Relaxed structures: Zr2PbSiO8

A uniaxial stress strained Zr2PbSiO8 along [001]. Positive strain is tensile. The atoms and the rest of the lattice relaxed, so that the only stress is the imposed one.

Zr2PbSiO8 (I-4m2), +0.8% uniaxial strain along [001], relaxed in PBEsol (Quantum ESPRESSO):
{"group": "I-4m2", "cell": {"a": 6.751, "c": 6.547}, "sites": [["O", "8i", 0, 0.1955, 0.2685], ["O", "8i", 0, 0.3197, 0.9223], ["Pb", "2b", 0, 0, 0.5], ["Si", "2d", 0, 0.5, 0.75], ["Zr", "2a", 0, 0, 0], ["Zr", "2c", 0, 0.5, 0.25]]}

Zr2PbSiO8 (I-4m2), +1.6% uniaxial strain along [001], relaxed in PBEsol (Quantum ESPRESSO):
{"group": "I-4m2", "cell": {"a": 6.733, "c": 6.599}, "sites": [["O", "8i", 0, 0.1952, 0.2689], ["O", "8i", 0, 0.3194, 0.9218], ["Pb", "2b", 0, 0, 0.5], ["Si", "2d", 0, 0.5, 0.75], ["Zr", "2a", 0, 0, 0], ["Zr", "2c", 0, 0.5, 0.25]]}

Zr2PbSiO8 (I-4m2), +2.4% uniaxial strain along [001], relaxed in PBEsol (Quantum ESPRESSO):
{"group": "I-4m2", "cell": {"a": 6.716, "c": 6.651}, "sites": [["O", "8i", 0, 0.195, 0.2693], ["O", "8i", 0, 0.319, 0.9212], ["Pb", "2b", 0, 0, 0.5], ["Si", "2d", 0, 0.5, 0.75], ["Zr", "2a", 0, 0, 0], ["Zr", "2c", 0, 0.5, 0.25]]}

Zr2PbSiO8 (I-4m2), +2.4% uniaxial strain along [001], other dimensions held, relaxed in PBEsol (Quantum ESPRESSO):
{"group": "I-4m2", "cell": {"a": 6.77, "c": 6.651}, "sites": [["O", "8i", 0, 0.1951, 0.269], ["O", "8i", 0, 0.3197, 0.9212], ["Pb", "2b", 0, 0, 0.5], ["Si", "2d", 0, 0.5, 0.75], ["Zr", "2a", 0, 0, 0], ["Zr", "2c", 0, 0.5, 0.25]]}
